Relaxed structures: TaNb4N5

In TaNb4N5, every Nb atom was replaced by Ti, V or W. Each began in the structure of TaNb4N5, and the atoms and the lattice relaxed within its symmetry.

TaW4N5 (P-6m2), held on the lattice of TaNb4N5, relaxed in PBEsol (VASP):
{"group": "P-6m2", "cell": {"a": 2.932, "c": 14.298}, "sites": [["N", "1d", "1/3", "2/3", 0.5], ["N", "2h", "1/3", "2/3", 0.1013], ["N", "2h", "1/3", "2/3", 0.2987], ["Ta", "1e", "2/3", "1/3", 0], ["W", "2i", "2/3", "1/3", 0.2013], ["W", "2i", "2/3", "1/3", 0.4003]]}
